Relaxed structures: Cu6SnGe

A uniaxial stress strained Cu6SnGe along [010]. Positive strain is tensile. Indices refer to the conventional cell of the ordered crystal (Pmm2). The atoms and the rest of the lattice relaxed, so that the only stress is the imposed one.

Cu6SnGe (Pmm2), relaxed in PBE (GPAW):
{"group": "Pmm2", "cell": {"a": 4.284, "b": 5.538, "c": 4.67}, "sites": [["Cu", "1b", 0, 0.5, 0.6687], ["Cu", "1c", 0.5, 0, 0.305], ["Cu", "2g", 0, 0.2635, 0.1663], ["Cu", "2h", 0.5, 0.264, 0.8427], ["Ge", "1d", 0.5, 0.5, 0.3358], ["Sn", "1a", 0, 0, 0.6726]]}

Cu6SnGe (Pmm2), -0.8% uniaxial strain along [010], relaxed in PBE (GPAW):
{"group": "Pmm2", "cell": {"a": 4.293, "b": 5.494, "c": 4.689}, "sites": [["Cu", "1b", 0, 0.5, 0.6688], ["Cu", "1c", 0.5, 0, 0.306], ["Cu", "2g", 0, 0.2626, 0.1656], ["Cu", "2h", 0.5, 0.2629, 0.8434], ["Ge", "1d", 0.5, 0.5, 0.3362], ["Sn", "1a", 0, 0, 0.671]]}

Cu6SnGe (Pmm2), +0.8% uniaxial strain along [010], relaxed in PBE (GPAW):
{"group": "Pmm2", "cell": {"a": 4.273, "b": 5.583, "c": 4.652}, "sites": [["Cu", "1b", 0, 0.5, 0.6687], ["Cu", "1c", 0.5, 0, 0.3038], ["Cu", "2g", 0, 0.2643, 0.1671], ["Cu", "2h", 0.5, 0.2652, 0.8419], ["Ge", "1d", 0.5, 0.5, 0.3353], ["Sn", "1a", 0, 0, 0.6742]]}

Cu6SnGe (Pmm2), +1.6% uniaxial strain along [010], relaxed in PBE (GPAW):
{"group": "Pmm2", "cell": {"a": 4.264, "b": 5.627, "c": 4.635}, "sites": [["Cu", "1b", 0, 0.5, 0.6686], ["Cu", "1c", 0.5, 0, 0.3027], ["Cu", "2g", 0, 0.2651, 0.168], ["Cu", "2h", 0.5, 0.2664, 0.8411], ["Ge", "1d", 0.5, 0.5, 0.3346], ["Sn", "1a", 0, 0, 0.676]]}

Cu6SnGe (Pmm2), +1.6% uniaxial strain along [010], other dimensions held, relaxed in PBE (GPAW):
{"group": "Pmm2", "cell": {"a": 4.283, "b": 5.627, "c": 4.67}, "sites": [["Cu", "1b", 0, 0.5, 0.6687], ["Cu", "1c", 0.5, 0, 0.3025], ["Cu", "2g", 0, 0.265, 0.1671], ["Cu", "2h", 0.5, 0.2661, 0.8423], ["Ge", "1d", 0.5, 0.5, 0.3352], ["Sn", "1a", 0, 0, 0.6748]]}
